Relaxed structures from a DFT study of F on Si's site in Si (Fd-3m)

They can include metastable forms and reference structures, such as a clean host or a free molecule. Learned potentials proposed many of the starting structures, and made any amorphous part.

A periodic cell (FSi53, charge +1), relaxed in r2SCAN with forces of up to 0.19 eV/Å left:
54
Lattice="8.1665 -8.1665 0 8.1665 0 8.1665 0 -8.1665 8.1665" pbc="T T T"
Si 7.53 -6.027 1.986
Si 4.74 -3.424 2.061
Si 2.039 -0.784 2.073
Si 6.172 -7.475 3.331
Si 8.804 -10.256 3.41
Si 3.375 -4.797 3.403
Si 7.466 -8.851 4.734
Si 4.75 -6.147 4.747
Si 10.188 -6.142 4.755
Si 2.037 -3.442 4.776
Si 7.435 -3.42 4.76
Si 4.738 -0.709 4.76
Si 8.759 -12.925 6.127
Si 6.084 -10.181 6.105
Si 11.536 -10.216 6.132
Si 8.815 -7.496 6.11
Si 6.087 -4.786 6.126
Si 3.325 -7.5 6.17
Si 7.362 -0.832 7.409
Si 7.438 -11.528 7.471
Si 4.722 -8.852 7.49
Si 10.176 -8.845 7.473
Si 7.455 -6.144 7.473
Si 12.903 -6.141 7.483
Si 2.017 -6.01 7.489
Si 4.72 -3.431 7.469
Si 10.185 -3.446 7.479
Si 6.099 -12.919 8.811
Si 3.371 -10.238 8.83
Si 8.818 -10.198 8.844
Si 6.09 -7.491 8.842
Si 11.543 -7.5 8.843
Si 8.812 -4.79 8.844
F 8.792 -14.784 8.948
Si 11.548 -12.909 8.897
Si 14.236 -10.26 8.874
Si 10.19 -11.52 10.222
Si 7.451 -8.848 10.196
Si 12.915 -8.843 10.198
Si 4.732 -6.147 10.211
Si 10.181 -6.143 10.195
Si 7.451 -3.448 10.21
Si 11.518 -15.671 11.545
Si 8.858 -12.906 11.583
Si 14.244 -12.948 11.582
Si 6.104 -10.212 11.564
Si 11.565 -10.183 11.59
Si 8.816 -7.495 11.56
Si 12.902 -11.572 12.934
Si 10.169 -8.842 12.927
Si 7.454 -6.145 12.913
Si 14.281 -15.65 14.305
Si 11.551 -12.953 14.284
Si 8.848 -10.236 14.288

A periodic cell (FSi127, charge -1), relaxed in r2SCAN with forces of up to 0.27 eV/Å left:
128
Lattice="10.8887 -10.8887 0 10.8887 0 10.8887 0 -10.8887 10.8887" pbc="T T T"
Si 10.473 -9.102 1.447
Si 7.588 -6.226 2.01
Si 4.913 -3.553 2.072
Si 2.308 -0.952 2.175
Si 8.996 -10.2 3.184
Si 11.593 -12.999 3.419
Si 6.174 -7.532 3.377
Si 3.451 -4.83 3.41
Si 10.222 -11.561 4.689
Si 7.574 -8.91 4.675
Si 12.921 -8.859 4.688
Si 10.27 -6.212 4.674
Si 4.81 -6.19 4.77
Si 2.084 -3.456 4.762
Si 7.55 -3.449 4.77
Si 4.81 -0.724 4.756
Si 11.587 -15.673 6.112
Si 14.32 -12.96 6.112
Si 8.857 -12.913 6.071
Si 6.139 -10.205 6.115
Si 11.585 -10.223 6.072
Si 3.425 -7.522 6.144
Si 8.879 -7.518 6.063
Si 6.156 -4.796 6.114
Si 10.218 -14.276 7.434
Si 12.944 -11.581 7.445
Si 10.229 -8.867 7.45
Si 15.639 -8.858 7.433
Si 7.496 -11.578 7.466
Si 7.525 -6.163 7.457
Si 2.059 -6.134 7.471
Si 12.939 -6.135 7.464
Si 4.791 -3.43 7.475
Si 7.49 -0.7 7.465
Si 4.73 -8.889 7.558
Si 10.25 -3.374 7.553
Si 11.569 -18.339 8.838
Si 14.309 -15.667 8.835
Si 8.837 -15.612 8.796
Si 6.111 -12.911 8.842
Si 11.585 -12.938 8.813
Si 17.03 -12.949 8.835
Si 8.865 -10.218 8.825
Si 14.3 -10.223 8.813
Si 6.145 -7.501 8.837
Si 11.58 -7.503 8.824
Si 8.862 -4.784 8.837
Si 3.263 -10.148 9.025
Si 10.19 -16.968 10.148
Si 18.333 -8.831 10.148
Si 7.486 -14.284 10.19
Si 12.94 -14.298 10.185
Si 4.743 -11.571 10.235
Si 10.226 -11.583 10.186
Si 15.662 -11.578 10.184
Si 7.503 -8.866 10.199
Si 12.944 -8.864 10.185
Si 4.79 -6.132 10.197
Si 10.227 -6.142 10.199
Si 15.645 -6.126 10.187
Si 7.494 -3.43 10.199
Si 12.93 -3.381 10.234
Si 1.806 -8.749 10.431
Si 10.109 -0.451 10.415
Si 8.918 -18.443 11.466
Si 14.296 -18.348 11.549
Si 6.225 -15.755 11.542
Si 11.58 -15.661 11.544
Si 14.297 -12.935 11.547
Si 19.714 -12.934 11.546
Si 17.023 -10.218 11.543
Si 17.017 -15.656 11.564
Si 3.586 -13.114 11.604
Si 8.864 -12.94 11.555
Si 6.142 -10.224 11.57
Si 11.582 -10.22 11.554
Si 8.864 -7.503 11.562
Si 14.301 -7.503 11.554
Si 11.586 -4.782 11.57
F 1.526 -11.093 11.823
Si 12.952 -17.002 12.926
Si 10.229 -14.302 12.915
Si 15.653 -14.288 12.924
Si 7.511 -11.585 12.929
Si 12.94 -11.579 12.921
Si 18.366 -11.589 12.923
Si 10.224 -8.864 12.927
Si 15.664 -8.868 12.915
Si 4.771 -8.846 12.902
Si 12.945 -6.152 12.928
Si 7.496 -6.135 12.916
Si 10.209 -3.409 12.901
Si 11.56 -18.521 14.072
Si 14.353 -21.119 14.301
Si 17.016 -18.38 14.275
Si 8.892 -15.701 14.266
Si 19.742 -15.655 14.275
Si 14.282 -15.628 14.297
Si 6.189 -12.98 14.298
Si 11.574 -12.931 14.29
Si 16.993 -12.917 14.297
Si 8.862 -10.219 14.296
Si 14.293 -10.214 14.289
Si 11.579 -7.502 14.297
Si 15.651 -17.008 15.629
Si 18.37 -14.29 15.629
Si 7.491 -8.85 15.642
Si 10.209 -6.131 15.642
Si 12.93 -14.273 15.678
Si 10.223 -11.575 15.668
Si 15.633 -11.569 15.679
Si 12.935 -8.864 15.668
Si 17.028 -21.118 16.995
Si 14.276 -18.385 16.959
Si 19.735 -18.376 17.01
Si 11.566 -15.669 17.001
Si 17.001 -15.639 16.996
Si 8.882 -12.955 17.032
Si 11.566 -10.206 17.046
Si 14.255 -12.895 17.071
Si 18.362 -17.001 18.35
Si 15.642 -14.282 18.375
Si 10.197 -8.837 18.393
Si 12.894 -11.537 18.474
Si 19.696 -21.1 19.72
Si 16.976 -18.367 19.685
Si 14.27 -15.639 19.731
Si 11.504 -12.797 19.909

A periodic cell (FSi127, charge -1), relaxed in r2SCAN with forces of up to 0.20 eV/Å left:
128
Lattice="10.8887 -10.8887 0 10.8887 0 10.8887 0 -10.8887 10.8887" pbc="T T T"
Si 1.82 -0.466 1.507
Si 4.682 -3.328 2.011
Si 7.361 -6.008 2.074
Si 9.937 -8.607 2.194
Si 11.575 -12.794 3.199
Si 6.061 -7.448 3.416
Si 3.362 -4.725 3.379
Si 8.758 -10.18 3.452
Si 10.213 -11.557 4.697
Si 12.92 -8.865 4.693
Si 1.985 -3.324 4.68
Si 4.687 -0.631 4.676
Si 7.417 -8.81 4.79
Si 4.702 -6.087 4.775
Si 10.17 -6.096 4.755
Si 7.447 -3.351 4.77
Si 11.578 -15.643 6.116
Si 8.867 -12.928 6.077
Si 14.264 -12.905 6.067
Si 6.096 -10.201 6.13
Si 11.557 -10.201 6.079
Si 3.371 -7.473 6.148
Si 8.82 -7.465 6.121
Si 6.099 -4.741 6.117
Si 7.501 -11.57 7.442
Si 12.927 -6.15 7.438
Si 10.204 -14.29 7.47
Si 12.916 -11.556 7.455
Si 4.749 -8.842 7.486
Si 10.199 -8.844 7.451
Si 15.65 -8.849 7.467
Si 7.462 -6.106 7.482
Si 4.732 -3.371 7.459
Si 10.196 -3.418 7.463
Si 7.521 -0.65 7.549
Si 2.003 -6.163 7.556
Si 8.87 -15.674 8.844
Si 14.281 -15.64 8.837
Si 6.164 -12.949 8.804
Si 11.564 -12.921 8.827
Si 17 -12.922 8.838
Si 8.842 -10.203 8.818
Si 14.281 -10.206 8.828
Si 6.113 -7.478 8.84
Si 11.559 -7.486 8.817
Si 8.832 -4.757 8.84
Si 3.426 -10.212 8.852
Si 11.636 -18.518 9.02
Si 10.217 -17.041 10.231
Si 7.497 -14.302 10.194
Si 12.918 -14.282 10.201
Si 4.807 -11.592 10.153
Si 10.2 -11.561 10.189
Si 15.642 -11.559 10.202
Si 18.404 -8.864 10.229
Si 7.482 -8.847 10.19
Si 12.918 -8.843 10.188
Si 4.769 -6.097 10.199
Si 10.204 -6.125 10.188
Si 15.657 -6.146 10.189
Si 12.95 -3.454 10.151
Si 7.465 -3.4 10.203
Si 2.138 -9.064 10.436
Si 10.429 -0.805 10.397
Si 14.328 -18.364 11.546
Si 6.043 -15.581 11.546
Si 3.351 -12.884 11.471
Si 6.12 -10.207 11.548
Si 11.563 -4.763 11.547
Si 8.692 -18.221 11.594
Si 17.018 -15.651 11.567
Si 11.56 -15.643 11.571
Si 19.732 -12.957 11.553
Si 8.843 -12.924 11.557
Si 14.281 -12.923 11.565
Si 11.564 -10.207 11.557
Si 17.003 -10.201 11.573
Si 8.847 -7.489 11.551
Si 14.28 -7.487 11.558
F 10.673 -20.416 11.944
Si 12.938 -17.013 12.903
Si 10.199 -14.277 12.93
Si 15.649 -14.29 12.921
Si 7.481 -11.559 12.916
Si 12.92 -11.564 12.931
Si 18.374 -11.571 12.913
Si 4.776 -8.833 12.923
Si 10.205 -8.847 12.923
Si 15.633 -8.844 12.932
Si 7.493 -6.133 12.926
Si 12.914 -6.123 12.916
Si 10.192 -3.418 12.924
Si 14.154 -21.113 14.083
Si 17.039 -18.394 14.297
Si 11.554 -18.325 14.297
Si 14.292 -15.659 14.279
Si 19.752 -15.68 14.299
Si 8.806 -15.602 14.299
Si 6.085 -12.899 14.265
Si 11.564 -12.927 14.299
Si 17.016 -12.932 14.279
Si 8.852 -10.213 14.291
Si 14.281 -10.208 14.301
Si 11.569 -7.493 14.292
Si 15.663 -17.024 15.632
Si 12.931 -14.299 15.647
Si 18.381 -14.303 15.633
Si 15.649 -11.579 15.649
Si 10.208 -11.565 15.668
Si 7.509 -8.856 15.676
Si 12.919 -8.852 15.67
Si 10.214 -6.149 15.678
Si 17.003 -21.11 17.001
Si 14.287 -18.402 16.962
Si 11.553 -15.657 16.995
Si 17.032 -15.674 16.998
Si 8.831 -12.91 17.032
Si 14.293 -12.941 17.014
Si 11.576 -10.222 17.046
Si 19.776 -18.417 17.068
Si 18.39 -17.033 18.376
Si 15.67 -14.314 18.353
Si 12.943 -11.589 18.395
Si 10.246 -8.89 18.47
Si 17.035 -18.407 19.732
Si 14.305 -15.699 19.69
Si 11.57 -12.986 19.714
Si 19.876 -21.175 19.9

A periodic cell (FSi127, net moment 1 μB), relaxed in r2SCAN with forces of up to 0.28 eV/Å left:
128
Lattice="10.8887 -10.8887 0 10.8887 0 10.8887 0 -10.8887 10.8887" pbc="T T T"
Si 10.162 -8.804 2.005
Si 7.485 -6.125 2.037
Si 4.782 -3.422 2.062
Si 2.168 -0.806 2.166
Si 11.59 -12.985 3.45
Si 8.874 -10.216 3.366
Si 6.137 -7.496 3.401
Si 3.412 -4.784 3.417
Si 10.216 -6.143 4.747
Si 10.224 -11.57 4.751
Si 7.503 -8.858 4.751
Si 12.928 -8.859 4.752
Si 4.776 -6.143 4.773
Si 2.057 -3.441 4.799
Si 7.501 -3.415 4.774
Si 4.79 -0.699 4.788
Si 11.566 -15.666 6.144
Si 8.846 -12.919 6.114
Si 14.301 -12.942 6.143
Si 6.124 -10.204 6.124
Si 11.574 -10.215 6.125
Si 3.401 -7.492 6.138
Si 8.856 -7.495 6.117
Si 6.133 -4.774 6.134
Si 10.203 -14.282 7.479
Si 7.484 -11.566 7.48
Si 12.933 -11.573 7.488
Si 4.756 -8.853 7.502
Si 10.213 -8.852 7.483
Si 15.638 -8.844 7.478
Si 2.039 -6.129 7.494
Si 7.495 -6.135 7.488
Si 12.925 -6.124 7.481
Si 4.775 -3.413 7.5
Si 10.213 -3.393 7.503
Si 7.481 -0.679 7.487
Si 11.545 -18.36 8.845
Si 8.832 -15.634 8.84
Si 6.116 -12.918 8.846
Si 11.568 -12.932 8.849
Si 8.849 -10.21 8.846
Si 14.291 -10.21 8.85
Si 11.571 -7.489 8.847
Si 14.292 -15.662 8.857
Si 17.022 -12.933 8.858
Si 3.376 -10.204 8.874
Si 6.125 -7.491 8.854
Si 8.852 -4.765 8.854
Si 10.194 -16.989 10.195
Si 7.475 -14.279 10.209
Si 12.931 -14.292 10.207
Si 4.761 -11.561 10.216
Si 10.207 -11.571 10.209
Si 15.653 -11.571 10.208
Si 2.067 -8.754 10.164
Si 7.49 -8.85 10.209
Si 12.93 -8.849 10.209
Si 18.349 -8.835 10.194
Si 4.77 -6.128 10.216
Si 10.211 -6.129 10.21
Si 15.637 -6.116 10.207
Si 7.489 -3.41 10.218
Si 12.921 -3.398 10.217
Si 10.113 -0.699 10.167
Si 8.832 -18.361 11.537
Si 14.293 -18.369 11.576
Si 6.125 -15.658 11.569
Si 11.567 -15.651 11.569
Si 17.012 -15.652 11.57
Si 3.438 -12.965 11.569
Si 8.847 -12.931 11.574
Si 14.29 -12.93 11.572
Si 19.732 -12.933 11.577
Si 6.132 -10.211 11.576
Si 11.567 -10.209 11.573
Si 17.011 -10.207 11.569
Si 8.848 -7.487 11.573
Si 14.29 -7.489 11.574
Si 11.572 -4.771 11.577
F 12.038 -21.632 12.163
Si 12.934 -17.006 12.928
Si 10.209 -14.293 12.931
Si 15.652 -14.291 12.93
Si 7.49 -11.573 12.937
Si 12.928 -11.569 12.932
Si 18.369 -11.573 12.928
Si 4.767 -8.852 12.928
Si 10.206 -8.848 12.935
Si 15.653 -8.849 12.932
Si 7.484 -6.123 12.929
Si 12.932 -6.131 12.937
Si 10.217 -3.405 12.932
Si 11.577 -18.404 14.248
Si 14.338 -21.105 14.33
Si 17.009 -18.373 14.291
Si 8.854 -15.664 14.289
Si 14.287 -15.646 14.295
Si 19.733 -15.649 14.291
Si 6.142 -12.942 14.305
Si 11.567 -12.93 14.296
Si 17.007 -12.927 14.295
Si 8.846 -10.209 14.3
Si 14.289 -10.207 14.296
Si 11.567 -7.488 14.299
Si 15.647 -17.011 15.65
Si 12.926 -14.288 15.658
Si 18.37 -14.288 15.65
Si 10.207 -11.57 15.658
Si 15.649 -11.567 15.658
Si 7.48 -8.847 15.653
Si 12.93 -8.847 15.658
Si 10.204 -6.122 15.653
Si 17.014 -21.096 17.025
Si 14.278 -18.374 17.004
Si 19.726 -18.369 17.014
Si 11.563 -15.654 17.012
Si 17.005 -15.647 17.014
Si 8.851 -12.93 17.027
Si 14.283 -12.923 17.022
Si 11.564 -10.205 17.019
Si 18.364 -17.007 18.373
Si 15.645 -14.285 18.377
Si 12.922 -11.561 18.384
Si 10.199 -8.841 18.369
Si 19.715 -21.078 19.728
Si 16.991 -18.363 19.729
Si 14.276 -15.645 19.735
Si 11.565 -12.896 19.768

A periodic cell (FSi127, net moment 1 μB), relaxed in r2SCAN:
128
Lattice="10.8887 -10.8887 0 10.8887 0 10.8887 0 -10.8887 10.8887" pbc="T T T"
Si 4.765 -3.403 2.045
Si 2.085 -0.728 2.005
Si 7.464 -6.102 2.065
Si 10.092 -8.732 2.168
Si 11.562 -12.905 3.367
Si 8.799 -10.2 3.448
Si 6.104 -7.473 3.42
Si 3.392 -4.754 3.408
Si 10.209 -11.56 4.755
Si 7.458 -8.825 4.792
Si 12.921 -8.848 4.753
Si 4.746 -6.113 4.78
Si 10.185 -6.097 4.79
Si 2.03 -3.384 4.753
Si 7.474 -3.384 4.78
Si 4.745 -0.668 4.752
Si 11.57 -15.648 6.129
Si 8.855 -12.931 6.118
Si 14.281 -12.919 6.124
Si 6.121 -10.21 6.139
Si 11.563 -10.202 6.126
Si 3.395 -7.486 6.146
Si 8.833 -7.473 6.147
Si 6.114 -4.753 6.14
Si 10.21 -14.289 7.486
Si 7.497 -11.572 7.48
Si 12.924 -11.562 7.487
Si 4.768 -8.847 7.493
Si 10.204 -8.842 7.488
Si 15.651 -8.848 7.485
Si 2.034 -6.127 7.504
Si 7.474 -6.112 7.504
Si 12.933 -6.136 7.479
Si 4.753 -3.391 7.494
Si 10.208 -3.406 7.493
Si 7.49 -0.672 7.505
Si 6.145 -12.942 8.842
Si 3.421 -10.226 8.845
Si 11.575 -18.404 8.882
Si 8.859 -15.661 8.851
Si 14.286 -15.65 8.861
Si 11.568 -12.928 8.852
Si 17.012 -12.924 8.862
Si 8.848 -10.209 8.851
Si 14.289 -10.206 8.852
Si 6.117 -7.483 8.864
Si 11.57 -7.487 8.851
Si 8.844 -4.756 8.865
Si 10.214 -17.019 10.22
Si 7.498 -14.299 10.21
Si 12.927 -14.286 10.216
Si 4.789 -11.581 10.197
Si 10.209 -11.567 10.211
Si 15.648 -11.565 10.216
Si 18.382 -8.852 10.22
Si 2.132 -8.829 10.173
Si 7.489 -8.847 10.21
Si 12.929 -8.847 10.212
Si 4.763 -6.116 10.223
Si 10.209 -6.127 10.21
Si 15.661 -6.137 10.209
Si 7.479 -3.401 10.223
Si 12.945 -3.428 10.196
Si 10.196 -0.769 10.178
Si 3.421 -12.949 11.542
Si 14.297 -18.373 11.579
Si 8.812 -18.338 11.583
Si 17.014 -15.653 11.581
Si 6.12 -15.648 11.571
Si 11.566 -15.648 11.58
Si 8.849 -12.93 11.575
Si 14.291 -12.93 11.582
Si 19.735 -12.935 11.581
Si 6.131 -10.212 11.571
Si 11.571 -10.21 11.577
Si 17.009 -10.205 11.58
Si 8.851 -7.49 11.575
Si 14.291 -7.488 11.576
Si 11.573 -4.769 11.571
F 11.051 -20.585 12.134
Si 12.928 -17.01 12.933
Si 10.207 -14.286 12.94
Si 15.654 -14.293 12.937
Si 7.49 -11.568 12.934
Si 12.931 -11.569 12.939
Si 18.371 -11.566 12.934
Si 4.773 -8.845 12.928
Si 10.211 -8.85 12.936
Si 15.648 -8.845 12.94
Si 7.49 -6.128 12.932
Si 12.93 -6.127 12.934
Si 10.207 -3.412 12.928
Si 14.265 -21.09 14.253
Si 17.023 -18.382 14.297
Si 11.562 -18.328 14.334
Si 14.295 -15.658 14.299
Si 19.743 -15.663 14.298
Si 8.834 -15.63 14.308
Si 6.115 -12.919 14.296
Si 11.572 -12.931 14.305
Si 17.018 -12.934 14.299
Si 8.852 -10.212 14.301
Si 14.293 -10.211 14.305
Si 11.573 -7.491 14.301
Si 15.66 -17.02 15.651
Si 12.934 -14.297 15.658
Si 18.382 -14.299 15.651
Si 10.211 -11.571 15.664
Si 15.658 -11.572 15.658
Si 7.492 -8.852 15.661
Si 12.932 -8.85 15.664
Si 10.214 -6.131 15.661
Si 17.009 -21.098 17.018
Si 14.293 -18.383 17.006
Si 19.746 -18.385 17.027
Si 17.024 -15.663 17.016
Si 11.571 -15.65 17.027
Si 8.847 -12.922 17.034
Si 14.301 -12.94 17.019
Si 11.575 -10.214 17.027
Si 18.384 -17.022 18.379
Si 15.664 -14.303 18.374
Si 12.941 -11.578 18.375
Si 10.218 -8.856 18.391
Si 17.023 -18.387 19.739
Si 14.304 -15.674 19.73
Si 11.589 -12.949 19.734
Si 19.768 -21.101 19.773

A periodic cell (FSi53, net moment 1 μB), relaxed in r2SCAN with forces of up to 0.13 eV/Å left:
54
Lattice="8.1665 -8.1665 0 8.1665 0 8.1665 0 -8.1665 8.1665" pbc="T T T"
Si 7.451 -6.108 1.983
Si 4.809 -3.432 2.025
Si 2.17 -0.789 2.086
Si 6.137 -7.479 3.346
Si 8.851 -10.216 3.378
Si 3.416 -4.775 3.375
Si 7.493 -8.834 4.71
Si 4.773 -6.129 4.736
Si 10.206 -6.122 4.709
Si 2.06 -3.4 4.721
Si 7.511 -3.396 4.738
Si 4.782 -0.684 4.726
Si 8.843 -12.907 6.074
Si 6.128 -10.189 6.081
Si 11.586 -10.209 6.093
Si 3.394 -7.481 6.11
Si 8.853 -7.481 6.082
Si 6.134 -4.754 6.092
Si 7.491 -11.548 7.437
Si 10.219 -8.841 7.436
Si 7.495 -6.118 7.44
Si 12.912 -6.103 7.427
Si 2.113 -6.008 7.369
Si 10.209 -3.383 7.45
Si 7.409 -0.669 7.412
Si 4.768 -8.84 7.453
Si 4.783 -3.39 7.457
Si 6.14 -12.936 8.784
Si 11.583 -12.915 8.812
Si 3.465 -10.256 8.82
Si 8.857 -10.197 8.806
Si 14.297 -10.182 8.811
Si 6.14 -7.481 8.809
Si 11.569 -7.473 8.805
Si 8.85 -4.753 8.809
F 1.291 -8.033 9.209
Si 10.216 -11.56 10.161
Si 7.499 -8.841 10.167
Si 12.926 -8.836 10.166
Si 4.775 -6.121 10.159
Si 10.211 -6.114 10.167
Si 7.489 -3.387 10.16
Si 8.857 -12.947 11.493
Si 14.289 -12.912 11.525
Si 6.155 -10.208 11.544
Si 11.564 -10.193 11.532
Si 8.849 -7.473 11.534
Si 11.603 -15.643 11.552
Si 12.93 -11.55 12.885
Si 10.209 -8.829 12.894
Si 7.485 -6.108 12.879
Si 14.282 -15.627 14.244
Si 11.552 -12.91 14.24
Si 8.858 -10.153 14.287

A periodic cell (FSi127, net moment 1 μB), relaxed in r2SCAN with forces of up to 0.22 eV/Å left:
128
Lattice="10.8887 -10.8887 0 10.8887 0 10.8887 0 -10.8887 10.8887" pbc="T T T"
Si 10.165 -8.817 1.998
Si 7.491 -6.132 2.037
Si 4.804 -3.439 2.06
Si 2.175 -0.81 2.167
Si 11.569 -12.973 3.437
Si 8.868 -10.216 3.363
Si 6.136 -7.497 3.4
Si 3.416 -4.784 3.41
Si 10.22 -6.145 4.747
Si 10.214 -11.567 4.756
Si 7.503 -8.858 4.75
Si 12.93 -8.856 4.754
Si 4.776 -6.142 4.773
Si 2.063 -3.423 4.777
Si 7.506 -3.413 4.772
Si 4.792 -0.698 4.781
Si 11.572 -15.652 6.122
Si 8.844 -12.922 6.116
Si 14.304 -12.939 6.133
Si 6.13 -10.206 6.122
Si 11.574 -10.213 6.123
Si 3.406 -7.495 6.138
Si 8.856 -7.495 6.116
Si 6.135 -4.771 6.129
Si 10.21 -14.283 7.47
Si 7.486 -11.567 7.483
Si 12.934 -11.575 7.482
Si 4.764 -8.857 7.5
Si 10.213 -8.851 7.483
Si 15.642 -8.848 7.472
Si 2.042 -6.116 7.477
Si 7.496 -6.132 7.488
Si 12.929 -6.124 7.483
Si 4.774 -3.411 7.494
Si 10.217 -3.393 7.507
Si 7.482 -0.678 7.481
Si 11.552 -18.352 8.829
Si 8.842 -15.638 8.832
Si 6.121 -12.923 8.847
Si 11.571 -12.934 8.843
Si 8.852 -10.213 8.847
Si 14.29 -10.21 8.843
Si 11.571 -7.488 8.846
Si 14.295 -15.661 8.851
Si 17.023 -12.93 8.852
Si 3.382 -10.206 8.873
Si 6.128 -7.491 8.853
Si 8.851 -4.762 8.854
Si 10.199 -16.996 10.192
Si 7.485 -14.287 10.203
Si 12.934 -14.294 10.204
Si 4.764 -11.569 10.22
Si 10.214 -11.573 10.207
Si 15.652 -11.571 10.204
Si 7.495 -8.849 10.208
Si 12.931 -8.849 10.206
Si 18.35 -8.837 10.192
Si 2.071 -8.748 10.153
Si 4.773 -6.125 10.213
Si 10.212 -6.127 10.209
Si 15.644 -6.121 10.204
Si 7.486 -3.407 10.215
Si 12.932 -3.397 10.221
Si 10.115 -0.686 10.179
Si 8.834 -18.366 11.534
Si 14.297 -18.368 11.571
Si 6.14 -15.668 11.562
Si 11.569 -15.653 11.563
Si 17.013 -15.65 11.565
Si 3.458 -12.983 11.586
Si 8.852 -12.934 11.569
Si 14.291 -12.931 11.568
Si 19.725 -12.931 11.574
Si 6.137 -10.214 11.572
Si 11.571 -10.21 11.571
Si 17.01 -10.208 11.565
Si 8.852 -7.487 11.573
Si 14.291 -7.488 11.569
Si 11.575 -4.769 11.573
F 1.275 -10.773 12.036
Si 12.936 -17.007 12.924
Si 10.211 -14.296 12.929
Si 15.651 -14.292 12.927
Si 7.497 -11.573 12.933
Si 12.932 -11.57 12.931
Si 18.362 -11.575 12.929
Si 4.772 -8.851 12.924
Si 10.213 -8.848 12.934
Si 15.653 -8.848 12.928
Si 7.484 -6.122 12.922
Si 12.934 -6.13 12.934
Si 10.21 -3.406 12.924
Si 11.578 -18.409 14.243
Si 14.339 -21.099 14.328
Si 17.012 -18.37 14.286
Si 8.858 -15.667 14.287
Si 14.288 -15.647 14.293
Si 19.731 -15.65 14.286
Si 6.148 -12.942 14.3
Si 11.569 -12.931 14.292
Si 17.003 -12.93 14.295
Si 8.851 -10.209 14.297
Si 14.291 -10.206 14.293
Si 11.57 -7.485 14.298
Si 15.649 -17.011 15.647
Si 18.372 -14.288 15.648
Si 7.484 -8.844 15.647
Si 10.206 -6.118 15.648
Si 12.929 -14.288 15.656
Si 10.211 -11.571 15.656
Si 15.649 -11.566 15.658
Si 12.933 -8.846 15.657
Si 17.019 -21.095 17.015
Si 14.283 -18.372 17.003
Si 19.731 -18.369 17.009
Si 11.569 -15.655 17.013
Si 17.009 -15.648 17.01
Si 8.857 -12.93 17.027
Si 14.287 -12.925 17.022
Si 11.569 -10.206 17.017
Si 18.368 -17.008 18.368
Si 15.65 -14.288 18.376
Si 12.927 -11.561 18.384
Si 10.204 -8.841 18.366
Si 19.714 -21.076 19.723
Si 16.995 -18.368 19.721
Si 14.283 -15.646 19.734
Si 11.569 -12.891 19.777

A periodic cell (FSi53, net moment 1 μB), relaxed in r2SCAN with forces of up to 0.12 eV/Å left:
54
Lattice="8.1665 -8.1665 0 8.1665 0 8.1665 0 -8.1665 8.1665" pbc="T T T"
Si 4.761 -3.415 2.046
Si 7.4 -6.133 2.141
Si 2.031 -0.729 2.112
Si 8.814 -10.211 3.423
Si 6.078 -7.52 3.45
Si 3.388 -4.769 3.414
Si 7.454 -8.869 4.8
Si 4.738 -6.122 4.794
Si 10.193 -6.135 4.779
Si 2.04 -3.383 4.762
Si 7.482 -3.411 4.771
Si 4.757 -0.659 4.766
Si 8.848 -12.91 6.1
Si 11.572 -10.196 6.134
Si 3.384 -7.507 6.136
Si 8.827 -7.497 6.142
Si 6.113 -4.758 6.144
Si 6.096 -10.232 6.164
Si 2.119 -6.019 7.408
Si 7.483 -11.59 7.497
Si 4.739 -8.855 7.507
Si 10.191 -8.858 7.495
Si 7.471 -6.128 7.496
Si 12.914 -6.147 7.494
Si 4.765 -3.383 7.499
Si 10.185 -3.406 7.5
Si 7.408 -0.757 7.461
F 9.269 -15 8.413
Si 6.139 -12.984 8.85
Si 11.595 -12.906 8.854
Si 3.355 -10.195 8.866
Si 8.835 -10.222 8.864
Si 14.275 -10.209 8.875
Si 6.112 -7.493 8.86
Si 11.551 -7.5 8.867
Si 8.824 -4.763 8.867
Si 10.192 -11.591 10.213
Si 7.472 -8.856 10.217
Si 12.899 -8.867 10.228
Si 4.747 -6.135 10.214
Si 10.19 -6.129 10.214
Si 7.461 -3.408 10.225
Si 11.536 -15.66 11.571
Si 8.834 -12.965 11.572
Si 14.274 -12.946 11.591
Si 6.114 -10.213 11.588
Si 11.538 -10.227 11.593
Si 8.834 -7.493 11.583
Si 12.908 -11.583 12.945
Si 10.179 -8.861 12.944
Si 7.475 -6.138 12.945
Si 14.291 -15.673 14.318
Si 11.55 -12.942 14.318
Si 8.824 -10.21 14.32

A periodic cell (FSi53, charge +1), relaxed in HSE06:
54
Lattice="8.1665 -8.1665 0 8.1665 0 8.1665 0 -8.1665 8.1665" pbc="T T T"
Si 4.755 -3.41 2.044
Si 7.374 -6.076 2.159
Si 2.085 -0.788 2.155
Si 8.799 -10.241 3.428
Si 6.089 -7.532 3.43
Si 3.391 -4.775 3.393
Si 7.463 -8.869 4.785
Si 4.753 -6.121 4.754
Si 10.193 -6.141 4.773
Si 2.046 -3.411 4.752
Si 7.46 -3.41 4.753
Si 4.755 -0.703 4.753
Si 8.834 -12.92 6.103
Si 6.1 -10.234 6.14
Si 11.559 -10.214 6.126
Si 3.414 -7.504 6.103
Si 8.83 -7.502 6.131
Si 6.118 -4.776 6.126
Si 2.105 -6.065 7.389
Si 7.315 -0.853 7.359
Si 7.485 -11.578 7.482
Si 4.757 -8.851 7.483
Si 10.193 -8.861 7.48
Si 7.471 -6.14 7.481
Si 12.906 -6.143 7.49
Si 4.752 -3.416 7.468
Si 10.191 -3.429 7.49
F 9.309 -15.176 8.333
Si 6.129 -12.96 8.823
Si 11.57 -12.93 8.844
Si 3.37 -10.203 8.822
Si 8.837 -10.22 8.85
Si 11.547 -7.504 8.849
Si 14.25 -10.249 8.891
Si 6.113 -7.497 8.851
Si 8.829 -4.786 8.85
Si 10.199 -11.58 10.194
Si 7.478 -8.856 10.195
Si 12.895 -8.86 10.211
Si 4.753 -6.134 10.194
Si 10.196 -6.138 10.201
Si 7.471 -3.438 10.211
Si 11.551 -15.639 11.567
Si 14.268 -12.952 11.58
Si 8.861 -12.947 11.569
Si 6.12 -10.211 11.56
Si 11.549 -10.232 11.579
Si 8.834 -7.498 11.561
Si 12.912 -11.588 12.932
Si 10.2 -8.846 12.913
Si 7.489 -6.132 12.915
Si 14.28 -15.63 14.289
Si 11.555 -12.946 14.3
Si 8.871 -10.219 14.29
